Relaxed structures from a DFT study of Pt on Zn's site in ZnO (P63mc)

They can include metastable forms and reference structures, such as a clean host or a free molecule. Learned potentials proposed many of the starting structures, and made any amorphous part.

A periodic cell (O36PtZn35, charge +2), relaxed in r2SCAN:
72
Lattice="9.7064 0 0 4.8532 8.406 0 0 0 10.4233" pbc="T T T"
Zn 3.226 1.774 0
Zn 6.497 1.822 0.004
Zn 7.9 4.79 0.089
Zn 11.401 4.758 0.061
Zn 6.399 7.267 0.071
Zn 13.012 7.328 0.062
O 9.75 1.986 1.762
O 4.835 4.614 1.95
O 3.252 1.841 1.958
O 6.501 1.851 1.959
O 8.033 4.709 2.025
O 11.35 4.705 2.003
O 6.44 7.433 2.016
O 9.713 7.474 1.96
O 12.983 7.458 2.004
Zn 1.624 0.912 2.488
Zn 8.135 0.937 2.487
Zn 9.688 3.843 2.545
Zn 4.878 0.924 2.616
Zn 3.225 3.698 2.62
Zn 6.441 3.707 2.622
Zn 4.848 6.451 2.639
Zn 8.101 6.583 2.641
Zn 11.329 6.58 2.627
O 1.626 0.934 4.514
O 8.138 0.954 4.515
O 4.882 0.943 4.588
O 3.228 3.717 4.587
O 6.473 3.724 4.585
O 9.71 3.784 4.561
O 4.857 6.508 4.6
O 8.109 6.571 4.602
O 11.344 6.571 4.593
Zn 9.745 1.913 4.825
Zn 3.256 1.856 5.195
Zn 6.504 1.866 5.197
Zn 4.851 4.64 5.22
Zn 8.056 4.704 5.184
Zn 11.361 4.708 5.192
Zn 6.465 7.466 5.18
Zn 9.728 7.488 5.233
Zn 12.973 7.486 5.188
O 3.224 1.833 7.183
O 6.537 1.848 7.19
O 4.834 4.616 7.193
O 8.036 4.711 7.163
O 11.353 4.721 7.174
O 6.428 7.476 7.158
O 9.715 7.475 7.207
O 12.995 7.515 7.174
Zn 1.689 0.86 7.833
Zn 4.881 0.94 7.788
Zn 8.106 0.917 7.824
Zn 3.209 3.705 7.799
Zn 6.462 3.724 7.807
Zn 9.691 4.004 7.789
Zn 4.851 6.479 7.794
Zn 8.066 6.582 7.792
Zn 11.365 6.595 7.793
O 9.771 2.03 8.031
O 4.88 0.93 9.773
O 3.137 3.632 9.781
O 6.486 3.666 9.786
O 4.835 6.37 9.768
O 8.075 6.579 9.767
O 11.357 6.574 9.778
O 1.566 0.704 9.886
O 8.225 0.814 9.903
O 9.611 4.035 9.89
Pt 9.779 2.072 10.088
Zn 4.799 4.508 10.409
Zn 9.706 7.462 10.416

A periodic cell (O36PtZn35, charge +2, atomic moments summing to 1.9 μB), relaxed in r2SCAN:
72
Lattice="9.7064 0 0 4.8532 8.406 0 0 0 10.4233" pbc="T T T"
Zn 6.395 1.907 0.045
Zn 12.935 7.383 0.046
Zn 3.33 1.889 0.051
Zn 7.966 4.735 0.055
Zn 11.387 4.733 0.051
Zn 6.468 7.328 0.053
O 9.746 1.888 1.782
O 4.841 4.663 1.946
O 3.263 1.872 1.999
O 6.467 1.88 1.994
O 8.061 4.673 2.001
O 11.343 4.684 1.999
O 6.463 7.444 1.999
O 9.709 7.469 1.955
O 12.952 7.46 1.995
Zn 1.663 0.906 2.534
Zn 8.082 0.928 2.504
Zn 9.706 3.784 2.534
Zn 4.869 0.91 2.628
Zn 3.246 3.739 2.628
Zn 6.435 3.743 2.625
Zn 4.845 6.503 2.626
Zn 8.106 6.545 2.625
Zn 11.315 6.555 2.629
O 1.637 0.934 4.547
O 8.116 0.948 4.523
O 9.714 3.754 4.548
O 4.876 0.936 4.591
O 3.243 3.74 4.589
O 6.471 3.744 4.587
O 4.864 6.533 4.587
O 8.111 6.551 4.587
O 11.339 6.555 4.592
Zn 9.733 1.884 4.834
Zn 3.269 1.882 5.191
Zn 6.49 1.883 5.187
Zn 4.857 4.671 5.225
Zn 8.077 4.688 5.186
Zn 11.352 4.691 5.191
Zn 6.482 7.457 5.187
Zn 9.724 7.481 5.221
Zn 12.965 7.478 5.188
O 3.244 1.868 7.17
O 6.502 1.867 7.166
O 4.842 4.661 7.198
O 8.075 4.661 7.165
O 11.325 4.67 7.17
O 6.461 7.463 7.165
O 9.709 7.47 7.192
O 12.96 7.489 7.166
Zn 1.744 0.857 7.806
Zn 4.873 0.933 7.778
Zn 8.02 0.886 7.833
Zn 3.227 3.73 7.803
Zn 6.456 3.732 7.797
Zn 9.699 3.871 7.805
Zn 4.848 6.524 7.797
Zn 8.089 6.535 7.78
Zn 11.335 6.546 7.779
O 9.755 1.887 8.067
O 4.862 0.929 9.76
O 3.196 3.712 9.784
O 6.456 3.729 9.778
O 4.84 6.528 9.777
O 8.096 6.538 9.758
O 11.325 6.541 9.761
O 1.743 0.814 9.882
O 7.978 0.869 9.875
O 9.662 3.893 9.879
Pt 9.771 1.895 10.131
Zn 4.823 4.653 10.404
Zn 9.708 7.471 10.408

A periodic cell (O36PtZn35, charge +4), relaxed in r2SCAN:
72
Lattice="9.7064 0 0 4.8532 8.406 0 0 0 10.4233" pbc="T T T"
Zn 8.106 4.729 0.023
Zn 6.521 7.45 0.026
Zn 6.335 1.93 0.07
Zn 3.355 1.985 0.064
Zn 11.492 4.713 0.063
Zn 12.937 7.294 0.07
O 9.636 1.839 1.756
O 4.89 4.687 1.949
O 3.25 1.903 2.001
O 6.437 1.883 2.007
O 8.102 4.681 1.969
O 11.365 4.661 2.002
O 12.942 7.426 2.006
O 6.484 7.484 1.97
O 9.709 7.471 1.952
Zn 1.637 0.945 2.516
Zn 9.721 3.758 2.525
Zn 4.833 0.908 2.632
Zn 8.014 0.884 2.554
Zn 3.298 3.767 2.638
Zn 6.484 3.758 2.629
Zn 4.886 6.531 2.627
Zn 11.293 6.53 2.631
Zn 8.104 6.55 2.624
O 1.604 0.947 4.527
O 9.714 3.731 4.533
O 4.836 0.928 4.591
O 8.059 0.915 4.558
O 6.493 3.746 4.59
O 3.265 3.751 4.595
O 4.874 6.547 4.588
O 8.094 6.543 4.588
O 11.31 6.531 4.589
Zn 9.677 1.859 4.823
Zn 3.233 1.883 5.19
Zn 6.435 1.884 5.19
Zn 4.883 4.683 5.219
Zn 8.103 4.682 5.199
Zn 11.346 4.667 5.188
Zn 12.941 7.43 5.186
Zn 6.486 7.481 5.198
Zn 9.709 7.475 5.219
O 3.202 1.882 7.174
O 6.441 1.873 7.173
O 11.336 4.632 7.17
O 4.892 4.68 7.192
O 8.121 4.657 7.188
O 12.941 7.423 7.167
O 6.471 7.507 7.187
O 9.71 7.468 7.191
Zn 7.92 0.82 7.748
Zn 1.673 0.918 7.802
Zn 4.818 0.93 7.77
Zn 6.49 3.732 7.798
Zn 3.278 3.75 7.787
Zn 9.73 3.81 7.801
Zn 4.868 6.536 7.795
Zn 8.09 6.54 7.771
Zn 11.31 6.504 7.772
O 9.607 1.823 8.059
O 4.83 0.946 9.765
O 6.562 3.729 9.785
O 3.331 3.786 9.771
O 11.32 6.509 9.764
O 4.898 6.594 9.783
O 8.11 6.555 9.758
O 7.898 0.798 9.906
O 1.686 1.087 9.92
O 9.881 3.735 9.908
Pt 9.552 1.787 10.109
Zn 4.955 4.711 10.409
Zn 9.726 7.483 10.407

A periodic cell (O36PtZn35), relaxed in r2SCAN:
72
Lattice="9.7064 0 0 4.8532 8.406 0 0 0 10.4233" pbc="T T T"
Zn 3.153 1.903 0.042
Zn 12.947 7.446 0.03
Zn 6.425 7.468 0.042
Pt 9.287 1.429 0.268
O 6.626 1.846 1.905
O 3.358 1.869 1.996
O 4.898 4.654 1.969
O 8.131 4.683 1.965
O 11.404 4.692 1.967
O 12.978 7.441 2.029
O 6.519 7.455 2.009
O 9.745 7.474 1.97
O 9.97 1.922 2.14
Zn 4.973 0.928 2.576
Zn 8.23 0.905 2.635
Zn 3.274 3.731 2.619
Zn 6.525 3.728 2.554
Zn 9.77 3.811 2.578
Zn 4.904 6.512 2.617
Zn 8.14 6.532 2.623
Zn 11.343 6.53 2.61
Zn 1.814 0.877 2.681
O 6.502 3.753 4.528
O 1.683 0.93 4.635
O 4.877 0.939 4.552
O 8.14 0.945 4.585
O 3.263 3.733 4.596
O 9.735 3.77 4.559
O 4.911 6.537 4.588
O 11.33 6.543 4.58
O 8.112 6.563 4.596
Zn 6.491 1.892 5.135
Zn 12.975 7.445 5.147
Zn 9.781 1.911 5.176
Zn 4.891 4.668 5.205
Zn 8.116 4.686 5.194
Zn 11.353 4.682 5.226
Zn 9.734 7.488 5.234
Zn 3.286 1.878 5.266
Zn 6.503 7.482 5.271
O 6.388 1.897 7.101
O 9.683 1.894 7.145
O 12.93 7.43 7.11
O 3.18 1.856 7.245
O 4.836 4.667 7.177
O 8.064 4.689 7.161
O 11.312 4.673 7.186
O 6.448 7.512 7.249
O 9.699 7.476 7.207
Zn 8.038 0.931 7.543
Zn 4.824 0.934 7.825
Zn 3.215 3.743 7.823
Zn 6.463 3.742 7.792
Zn 9.68 3.741 7.847
Zn 4.827 6.532 7.812
Zn 8.072 6.54 7.83
Zn 11.322 6.535 7.832
Zn 1.533 0.975 7.89
O 7.825 0.823 9.463
O 4.759 0.955 9.805
O 3.221 3.74 9.796
O 6.453 3.755 9.771
O 9.687 3.877 9.759
O 4.841 6.521 9.784
O 8.045 6.596 9.802
O 11.323 6.562 9.804
O 1.461 0.986 9.922
Zn 6.4 1.891 10.337
Zn 4.834 4.666 10.417
Zn 8.084 4.695 10.401
Zn 11.296 4.672 10.41
Zn 9.696 7.473 10.413

A periodic cell (O36PtZn35, atomic moments summing to 1.8 μB), relaxed in r2SCAN:
72
Lattice="9.7064 0 0 4.8532 8.406 0 0 0 10.4233" pbc="T T T"
Zn 3.194 1.886 0.021
Zn 11.321 4.623 0.022
Zn 8.088 4.658 0.001
Zn 6.462 7.474 0.003
Pt 9.272 1.618 0.171
O 3.325 1.895 1.986
O 6.516 1.877 1.965
O 4.886 4.685 1.972
O 8.118 4.689 1.978
O 11.4 4.728 1.987
O 6.508 7.482 1.979
O 9.726 7.478 1.973
O 12.98 7.503 1.965
O 9.925 1.993 2.142
Zn 1.756 0.92 2.635
Zn 4.906 0.928 2.607
Zn 8.189 0.989 2.57
Zn 3.271 3.748 2.623
Zn 6.501 3.753 2.593
Zn 9.768 3.86 2.635
Zn 4.889 6.549 2.594
Zn 8.112 6.545 2.623
Zn 11.353 6.581 2.606
O 8.128 0.956 4.546
O 1.674 0.932 4.603
O 4.864 0.936 4.579
O 3.256 3.746 4.602
O 6.507 3.769 4.567
O 9.734 3.784 4.605
O 4.901 6.55 4.568
O 8.111 6.55 4.6
O 11.333 6.545 4.579
Zn 6.488 1.891 5.131
Zn 12.972 7.474 5.13
Zn 9.766 1.9 5.151
Zn 4.882 4.685 5.202
Zn 9.729 7.484 5.235
Zn 3.269 1.884 5.256
Zn 8.117 4.688 5.252
Zn 11.356 4.69 5.256
Zn 6.501 7.486 5.251
O 6.413 1.887 7.1
O 9.697 1.861 7.128
O 12.932 7.41 7.1
O 3.208 1.858 7.226
O 11.304 4.648 7.227
O 4.848 4.665 7.177
O 8.095 4.657 7.225
O 6.466 7.481 7.225
O 9.706 7.469 7.208
Zn 8.05 0.91 7.549
Zn 4.842 0.934 7.825
Zn 3.235 3.732 7.827
Zn 6.459 3.723 7.804
Zn 4.839 6.531 7.803
Zn 8.084 6.533 7.832
Zn 11.321 6.525 7.826
Zn 1.569 0.948 7.862
Zn 9.697 3.683 7.861
O 7.802 0.764 9.47
O 1.583 0.949 9.839
O 4.798 0.933 9.801
O 3.245 3.739 9.797
O 6.466 3.732 9.781
O 9.704 3.698 9.838
O 4.851 6.53 9.78
O 8.079 6.53 9.804
O 11.298 6.488 9.801
Zn 6.416 1.874 10.403
Zn 4.856 4.668 10.421
Zn 12.923 7.417 10.404
Zn 9.701 7.466 10.418

A periodic cell (O36PtZn35, charge -2), relaxed in r2SCAN:
72
Lattice="9.7064 0 0 4.8532 8.406 0 0 0 10.4233" pbc="T T T"
Zn 4.9 4.697 0.057
Zn 7.973 4.693 0.077
Zn 6.446 7.346 0.07
O 3.269 1.872 1.979
O 6.439 1.867 1.967
O 4.854 4.673 2.027
O 8.04 4.685 2.036
O 11.341 4.696 1.979
O 6.457 7.433 2.027
O 12.922 7.447 1.965
O 9.69 7.463 1.975
O 9.68 1.866 2.315
Zn 1.62 0.945 2.501
Zn 8.06 0.918 2.542
Zn 9.709 3.751 2.523
Zn 4.848 0.918 2.608
Zn 3.214 3.725 2.602
Zn 6.452 3.701 2.637
Zn 4.813 6.544 2.632
Zn 8.091 6.544 2.648
Zn 11.306 6.541 2.608
O 1.669 0.904 4.528
O 8.003 0.887 4.545
O 9.701 3.801 4.542
O 4.851 0.92 4.583
O 3.233 3.738 4.578
O 6.455 3.723 4.604
O 4.829 6.537 4.599
O 8.087 6.541 4.611
O 11.307 6.544 4.584
Zn 9.688 1.859 4.936
Zn 3.229 1.862 5.198
Zn 6.466 1.852 5.243
Zn 4.844 4.67 5.224
Zn 8.089 4.662 5.215
Zn 11.314 4.671 5.205
Zn 6.457 7.486 5.205
Zn 12.919 7.479 5.243
Zn 9.703 7.473 5.252
O 9.634 1.825 6.911
O 3.235 1.863 7.156
O 6.439 1.857 7.202
O 8.067 4.65 7.175
O 4.838 4.662 7.183
O 11.312 4.668 7.164
O 12.914 7.445 7.201
O 6.445 7.459 7.164
O 9.684 7.458 7.219
Zn 4.82 0.927 7.85
Zn 8.121 0.95 7.815
Zn 1.538 0.979 7.761
Zn 9.705 3.636 7.773
Zn 3.2 3.716 7.83
Zn 6.453 3.724 7.827
Zn 4.835 6.53 7.825
Zn 8.049 6.515 7.834
Zn 11.3 6.511 7.854
O 1.916 0.606 9.702
O 8.029 0.897 9.736
O 9.575 4.101 9.728
O 4.859 0.94 9.815
O 6.444 3.721 9.798
O 3.373 3.818 9.772
O 4.831 6.523 9.796
O 8.082 6.518 9.799
O 11.33 6.529 9.818
Pt 10.409 2.244 9.9
Zn 6.52 1.844 10.401
Zn 3.236 1.936 10.403
Zn 11.376 4.623 10.402
Zn 9.694 7.465 10.401
Zn 12.945 7.521 10.4

A periodic cell (O36PtZn35, charge -1, atomic moments summing to 0.9 μB), relaxed in r2SCAN:
72
Lattice="9.7064 0 0 4.8532 8.406 0 0 0 10.4233" pbc="T T T"
Zn 3.292 1.841 0.002
Zn 4.803 4.646 0.04
Zn 7.949 4.714 0.063
Zn 6.454 7.309 0.066
O 3.26 1.857 1.977
O 6.453 1.866 1.954
O 4.825 4.657 2.009
O 8.035 4.682 2.016
O 11.323 4.695 1.973
O 6.455 7.421 2.018
O 9.697 7.466 1.975
O 12.929 7.46 1.951
O 9.688 1.858 2.262
Zn 1.613 0.921 2.535
Zn 9.689 3.738 2.536
Zn 4.863 0.921 2.613
Zn 8.067 0.922 2.564
Zn 3.195 3.715 2.613
Zn 6.441 3.71 2.625
Zn 4.812 6.53 2.626
Zn 8.095 6.54 2.641
Zn 11.319 6.55 2.612
O 1.663 0.9 4.547
O 9.697 3.795 4.545
O 4.855 0.926 4.587
O 8.019 0.896 4.56
O 3.223 3.731 4.588
O 6.447 3.726 4.596
O 4.828 6.529 4.596
O 8.088 6.54 4.604
O 11.317 6.544 4.587
Zn 9.698 1.865 4.969
Zn 3.23 1.856 5.207
Zn 6.468 1.86 5.238
Zn 4.837 4.665 5.226
Zn 8.08 4.662 5.204
Zn 11.308 4.673 5.206
Zn 6.458 7.472 5.205
Zn 9.704 7.472 5.235
Zn 12.929 7.478 5.241
O 9.665 1.848 6.938
O 3.231 1.856 7.178
O 6.454 1.857 7.21
O 4.822 4.655 7.198
O 8.054 4.655 7.172
O 11.308 4.672 7.18
O 6.441 7.451 7.171
O 9.686 7.459 7.207
O 12.924 7.467 7.213
Zn 1.548 0.955 7.748
Zn 4.831 0.92 7.832
Zn 8.129 0.962 7.772
Zn 3.195 3.713 7.82
Zn 6.447 3.727 7.823
Zn 9.687 3.666 7.754
Zn 4.835 6.524 7.824
Zn 8.056 6.519 7.824
Zn 11.304 6.525 7.833
O 1.899 0.616 9.729
O 8.225 1.022 9.75
O 9.573 4.081 9.739
O 4.941 0.943 9.803
O 3.217 3.727 9.797
O 6.408 3.739 9.797
O 4.824 6.492 9.798
O 8.108 6.534 9.79
O 11.376 6.602 9.803
Pt 10.27 2.156 9.911
Zn 6.581 1.872 10.404
Zn 11.316 4.721 10.421
Zn 9.712 7.473 10.412
Zn 12.997 7.574 10.401

A periodic cell (O36PtZn35, charge +1, atomic moments summing to 0.9 μB), relaxed in r2SCAN:
72
Lattice="9.7064 0 0 4.8532 8.406 0 0 0 10.4233" pbc="T T T"
Zn 3.242 1.808 0.006
Zn 6.451 1.876 0.008
Zn 11.285 4.709 0.009
Zn 12.947 7.434 0.013
Zn 7.864 4.737 0.086
Zn 6.409 7.24 0.085
O 9.831 1.944 1.785
O 3.278 1.86 1.976
O 6.492 1.879 1.979
O 4.819 4.647 1.954
O 8.035 4.683 2.035
O 11.339 4.713 1.978
O 6.454 7.417 2.034
O 9.711 7.475 1.959
O 12.965 7.482 1.983
Zn 8.158 0.973 2.432
Zn 1.672 0.895 2.507
Zn 9.701 3.804 2.516
Zn 4.891 0.922 2.615
Zn 3.208 3.721 2.61
Zn 6.417 3.73 2.625
Zn 4.823 6.488 2.628
Zn 8.116 6.555 2.631
Zn 11.331 6.58 2.615
O 1.655 0.927 4.537
O 8.147 0.967 4.484
O 9.717 3.772 4.545
O 4.894 0.94 4.588
O 3.227 3.732 4.581
O 6.461 3.737 4.589
O 4.851 6.527 4.591
O 8.122 6.559 4.594
O 11.349 6.575 4.588
Zn 9.765 1.901 4.827
Zn 3.279 1.872 5.196
Zn 6.519 1.871 5.19
Zn 4.844 4.663 5.221
Zn 8.069 4.689 5.178
Zn 11.35 4.71 5.196
Zn 6.478 7.451 5.177
Zn 9.732 7.488 5.237
Zn 12.97 7.512 5.19
O 8.044 4.684 7.145
O 6.458 7.433 7.145
O 3.276 1.847 7.171
O 6.556 1.865 7.168
O 4.822 4.649 7.19
O 11.333 4.719 7.169
O 9.716 7.476 7.205
O 12.985 7.547 7.168
Zn 1.777 0.813 7.833
Zn 4.922 0.944 7.801
Zn 3.202 3.715 7.8
Zn 6.45 3.733 7.803
Zn 9.683 3.947 7.826
Zn 4.841 6.516 7.8
Zn 8.089 6.542 7.812
Zn 11.371 6.593 7.803
Zn 8.127 0.956 7.889
O 9.876 1.974 8.003
O 4.864 0.927 9.773
O 3.119 3.665 9.776
O 6.381 3.717 9.773
O 4.794 6.447 9.772
O 8.076 6.535 9.776
O 11.326 6.552 9.774
O 1.731 0.627 9.859
O 8.044 0.897 9.87
O 9.507 4.005 9.854
Pt 9.958 2.026 10.081
Zn 4.738 4.587 10.408
Zn 9.691 7.462 10.404

A periodic cell (O36PtZn35, charge +1, atomic moments summing to 2.8 μB), relaxed in r2SCAN:
72
Lattice="9.7064 0 0 4.8532 8.406 0 0 0 10.4233" pbc="T T T"
Zn 3.275 1.903 0.02
Zn 6.407 1.895 0.017
Zn 8.074 4.7 0.01
Zn 11.372 4.686 0.022
Zn 6.491 7.442 0.009
Zn 12.932 7.402 0.017
Zn 9.711 7.475 0.001
O 3.244 1.873 1.981
O 6.482 1.87 1.977
O 4.864 4.674 1.962
O 8.097 4.668 1.973
O 11.336 4.667 1.983
O 6.478 7.475 1.972
O 9.712 7.472 1.973
O 12.951 7.474 1.977
O 9.719 1.871 2.074
Zn 1.669 0.909 2.638
Zn 4.858 0.927 2.614
Zn 8.053 0.909 2.649
Zn 3.254 3.741 2.618
Zn 6.472 3.742 2.614
Zn 9.713 3.785 2.639
Zn 4.863 6.532 2.614
Zn 8.097 6.538 2.614
Zn 11.322 6.539 2.614
O 1.632 0.941 4.598
O 4.864 0.936 4.579
O 8.098 0.937 4.606
O 3.256 3.746 4.583
O 6.486 3.743 4.58
O 9.722 3.742 4.599
O 4.868 6.545 4.58
O 8.1 6.542 4.582
O 11.332 6.544 4.58
Zn 3.26 1.883 5.204
Zn 6.469 1.881 5.205
Zn 9.722 1.875 5.211
Zn 4.873 4.68 5.211
Zn 8.097 4.68 5.211
Zn 11.351 4.682 5.206
Zn 6.486 7.471 5.21
Zn 9.717 7.478 5.211
Zn 12.953 7.46 5.205
O 3.244 1.877 7.18
O 6.453 1.877 7.18
O 9.703 1.859 7.209
O 4.861 4.672 7.188
O 8.089 4.67 7.189
O 11.338 4.668 7.183
O 12.943 7.448 7.18
O 6.476 7.465 7.188
O 9.71 7.472 7.187
Zn 8.057 0.913 7.709
Zn 1.641 0.926 7.752
Zn 4.847 0.928 7.809
Zn 3.248 3.739 7.812
Zn 6.471 3.737 7.809
Zn 9.715 3.749 7.753
Zn 4.858 6.533 7.808
Zn 8.096 6.536 7.809
Zn 11.317 6.531 7.809
O 7.946 0.852 9.722
O 1.699 0.911 9.758
O 4.839 0.932 9.79
O 3.253 3.746 9.793
O 6.491 3.735 9.791
O 9.727 3.814 9.757
O 8.101 6.543 9.786
O 11.315 6.525 9.79
O 4.863 6.556 9.791
Pt 9.628 1.82 10.398
Zn 4.876 4.683 10.412

A periodic cell (O36PtZn35, charge -1, atomic moments summing to 0.9 μB), relaxed in r2SCAN:
72
Lattice="9.7064 0 0 4.8532 8.406 0 0 0 10.4233" pbc="T T T"
Zn 6.474 1.875 0.003
Zn 8.113 4.619 0.034
Zn 11.332 4.627 0.041
Zn 4.866 4.676 0.015
Zn 3.196 1.889 0.057
Pt 10.294 1.675 0.311
O 6.434 1.918 1.984
O 4.858 4.714 1.992
O 8.052 4.745 2.003
O 11.339 4.72 2.021
O 6.475 7.515 1.994
O 9.718 7.486 1.975
O 12.939 7.495 1.984
O 3.313 1.91 2.068
O 9.537 2.048 2.218
Zn 4.882 0.927 2.623
Zn 8.01 0.942 2.598
Zn 1.606 1.028 2.569
Zn 3.244 3.779 2.62
Zn 6.469 3.767 2.621
Zn 4.852 6.578 2.596
Zn 8.092 6.594 2.612
Zn 11.332 6.577 2.623
Zn 9.686 3.906 2.678
O 4.879 0.931 4.597
O 8.055 0.936 4.588
O 1.613 0.968 4.556
O 3.242 3.792 4.599
O 6.482 3.765 4.604
O 9.71 3.815 4.647
O 4.846 6.554 4.57
O 8.117 6.56 4.587
O 11.327 6.559 4.602
Zn 3.263 1.903 5.135
Zn 9.671 1.913 5.129
Zn 6.478 7.486 5.134
Zn 6.472 1.895 5.247
Zn 4.868 4.702 5.24
Zn 12.949 7.492 5.23
Zn 8.082 4.712 5.275
Zn 11.343 4.706 5.275
Zn 9.723 7.49 5.262
O 3.257 1.893 7.1
O 9.668 1.869 7.104
O 6.475 7.402 7.096
O 6.446 1.878 7.203
O 4.851 4.672 7.207
O 8.108 4.655 7.242
O 11.307 4.659 7.244
O 9.704 7.478 7.232
O 12.938 7.456 7.191
Zn 1.601 0.916 7.553
Zn 8.086 0.94 7.844
Zn 3.234 3.719 7.833
Zn 6.466 3.734 7.843
Zn 4.855 6.546 7.829
Zn 8.079 6.536 7.85
Zn 4.824 0.955 7.856
Zn 9.707 3.667 7.897
Zn 11.327 6.537 7.867
O 1.861 0.742 9.436
O 7.939 0.874 9.743
O 4.815 0.954 9.826
O 3.264 3.751 9.798
O 6.471 3.752 9.81
O 4.859 6.53 9.798
O 8.111 6.494 9.819
O 11.325 6.498 9.833
O 9.719 3.692 9.86
Zn 6.483 7.454 10.42
Zn 9.722 7.483 10.409
Zn 12.958 7.504 10.415

A periodic cell (O36PtZn35, charge -1, atomic moments summing to 0.9 μB), relaxed in r2SCAN:
72
Lattice="9.7064 0 0 4.8532 8.406 0 0 0 10.4233" pbc="T T T"
Zn 3.281 1.902 0.034
Zn 11.393 4.637 0.036
Zn 4.885 4.663 0.051
Zn 7.981 4.69 0.112
Zn 6.48 7.285 0.1
O 9.77 1.908 1.921
O 3.305 1.868 2.025
O 6.493 1.878 1.982
O 4.879 4.671 2.024
O 11.374 4.702 2.024
O 9.73 7.466 1.978
O 12.975 7.472 1.978
O 8.082 4.684 2.068
O 6.496 7.445 2.051
Zn 1.648 0.947 2.548
Zn 8.158 0.966 2.487
Zn 4.904 0.915 2.617
Zn 3.252 3.729 2.635
Zn 9.741 3.747 2.564
Zn 4.853 6.536 2.638
Zn 11.355 6.565 2.618
Zn 6.476 3.716 2.654
Zn 8.137 6.552 2.666
O 1.66 0.932 4.542
O 8.13 0.94 4.499
O 4.896 0.926 4.595
O 3.264 3.74 4.611
O 6.496 3.735 4.62
O 9.742 3.752 4.552
O 4.877 6.534 4.603
O 8.134 6.543 4.63
O 11.351 6.548 4.598
Zn 9.746 1.875 5.144
Zn 3.271 1.86 5.207
Zn 6.53 1.852 5.206
Zn 4.882 4.674 5.247
Zn 8.131 4.664 5.224
Zn 11.346 4.679 5.229
Zn 6.5 7.483 5.198
Zn 12.972 7.503 5.2
Zn 9.746 7.481 5.264
O 9.717 1.846 7.105
O 3.244 1.844 7.177
O 6.486 1.852 7.171
O 8.101 4.65 7.188
O 11.323 4.647 7.201
O 4.87 4.652 7.207
O 6.484 7.439 7.163
O 9.724 7.457 7.23
O 12.96 7.45 7.166
Zn 1.611 0.902 7.817
Zn 4.867 0.932 7.844
Zn 8.118 0.922 7.843
Zn 3.24 3.71 7.824
Zn 6.489 3.712 7.831
Zn 4.867 6.525 7.827
Zn 8.093 6.514 7.842
Zn 11.353 6.518 7.845
Zn 9.703 3.694 7.861
O 1.917 0.585 9.755
O 4.878 0.935 9.812
O 8.022 0.868 9.754
O 6.461 3.72 9.805
O 3.336 3.769 9.778
O 9.599 4.025 9.819
O 4.858 6.498 9.8
O 8.123 6.498 9.808
O 11.354 6.508 9.813
Pt 10.382 2.151 10.152
Zn 6.529 1.844 10.415
Zn 9.732 7.462 10.405
Zn 12.969 7.488 10.409

A periodic cell (O36PtZn35, charge -2), relaxed in r2SCAN:
72
Lattice="9.7064 0 0 4.8532 8.406 0 0 0 10.4233" pbc="T T T"
Zn 4.839 4.671 0.006
Zn 3.124 1.864 0.057
Zn 6.418 7.558 0.062
Pt 10.3 1.506 0.43
O 6.446 1.874 1.977
O 4.852 4.66 1.983
O 8.059 4.67 1.976
O 11.349 4.679 1.989
O 9.741 7.44 1.975
O 12.94 7.442 1.986
O 3.353 1.869 2.076
O 6.513 7.356 2.079
O 9.546 1.955 2.315
Zn 1.659 0.901 2.539
Zn 4.901 0.879 2.624
Zn 8.002 0.883 2.601
Zn 3.237 3.728 2.601
Zn 6.465 3.724 2.608
Zn 9.703 3.828 2.597
Zn 4.842 6.521 2.601
Zn 8.146 6.504 2.619
Zn 11.344 6.521 2.619
O 1.628 0.922 4.542
O 4.882 0.896 4.601
O 8.031 0.895 4.598
O 6.472 3.73 4.595
O 3.238 3.764 4.582
O 9.713 3.799 4.595
O 4.823 6.517 4.582
O 8.131 6.522 4.596
O 11.324 6.536 4.599
Zn 9.671 1.885 5.041
Zn 3.262 1.877 5.114
Zn 6.473 7.438 5.112
Zn 4.858 4.667 5.237
Zn 6.466 1.867 5.257
Zn 8.087 4.668 5.256
Zn 11.336 4.677 5.252
Zn 9.721 7.459 5.277
Zn 12.94 7.461 5.254
O 9.638 1.89 7.027
O 3.264 1.888 7.074
O 6.457 7.405 7.071
O 6.429 1.861 7.21
O 4.836 4.663 7.201
O 8.056 4.674 7.208
O 11.318 4.668 7.208
O 9.693 7.46 7.246
O 12.93 7.456 7.21
Zn 1.571 0.936 7.493
Zn 8.099 0.952 7.84
Zn 3.215 3.704 7.83
Zn 6.451 3.723 7.838
Zn 9.682 3.684 7.841
Zn 4.859 6.542 7.834
Zn 4.8 0.939 7.872
Zn 8.041 6.541 7.871
Zn 11.32 6.522 7.894
O 1.815 0.801 9.355
O 7.956 0.903 9.739
O 9.671 3.888 9.73
O 4.792 0.953 9.838
O 3.248 3.733 9.79
O 6.443 3.743 9.802
O 4.856 6.517 9.792
O 8.034 6.57 9.835
O 11.342 6.533 9.85
Zn 6.461 1.868 10.418
Zn 11.297 4.611 10.418
Zn 8.078 4.666 10.416
Zn 9.699 7.467 10.404
Zn 12.987 7.532 10.416
